Monoclinic La4As2SbBi from first principles

The starting structure is a calculated one from the Alexandria database (agm004862209).

Method
The geometry is from r2SCAN (VASP, 450 eV cutoff) under symmetry constraints. Single-point runs followed with TM (VASP). Values from PBEsol (VASP) and the machine-learned potential PET-OMAD-S follow a separate relaxation.

Computing times, on virtual CPUs of a shared AMD EPYC server
Method | k-points | One run
r2SCAN (VASP) | 6×9×6 | 2.7 min on 12 CPUs
PBEsol (VASP) | 6×9×6 | 2.6 min on 8 CPUs
TM (VASP) | 6×9×6 | 39 min on 4 CPUs
HSE06 (VASP) | 6×8×6 | 70 min on 16 CPUs
PET-OMAD-S | n/a | under 1 s on 1 CPU
One run is the wall time to compute the 8-atom cell from scratch, at fixed geometry with those k-points, plus any analysis of its bands, orbitals and charges, which differs between methods. HSE06 (VASP) takes its exact exchange from every second k-point along each axis.

TM is Tao and Mo's meta-GGA, which comes from an expansion of the density matrix. The density of states is a broadened average over interpolated bands, and can be 20% or more from the value at the Fermi level itself.

Properties
Formation energy (eV/atom): r2SCAN gives −1.624, PBEsol gives −1.333, PET-OMAD-S gives −1.174
Volume per atom (Å³): r2SCAN gives 32.76, PBEsol gives 31.29, PET-OMAD-S gives 31.80
Bulk modulus (GPa): PET-OMAD-S gives 56
Density of states at E_F (states/eV per atom): r2SCAN gives 0.08, PBEsol gives 0.16, TM gives 0.14

It has no band gap in r2SCAN. It has none in HSE06 either. r2SCAN in the program GPAW has no result, as it didn't converge within the allowed steps. PBEsol in the program GPAW has no result, as it didn't converge within the allowed steps.

Stability
At 0 K, PET-OMAD-S finds no imaginary vibration in a supercell of 16 atoms.

Structure
The crystal is monoclinic (P2/m). Its primitive cell in extended XYZ format, in Å:
8
Lattice="7.8161 0 -0.0008 0 4.5132 0 -2.6043 0 7.4289" pbc="T T T"
As -1.302 2.257 3.714
As 2.606 0 3.714
Sb 3.908 2.257 0
La 0.015 0 5.453
La 5.197 0 1.975
La 1.315 2.257 1.985
La 3.896 2.257 5.443
Bi 0 0 0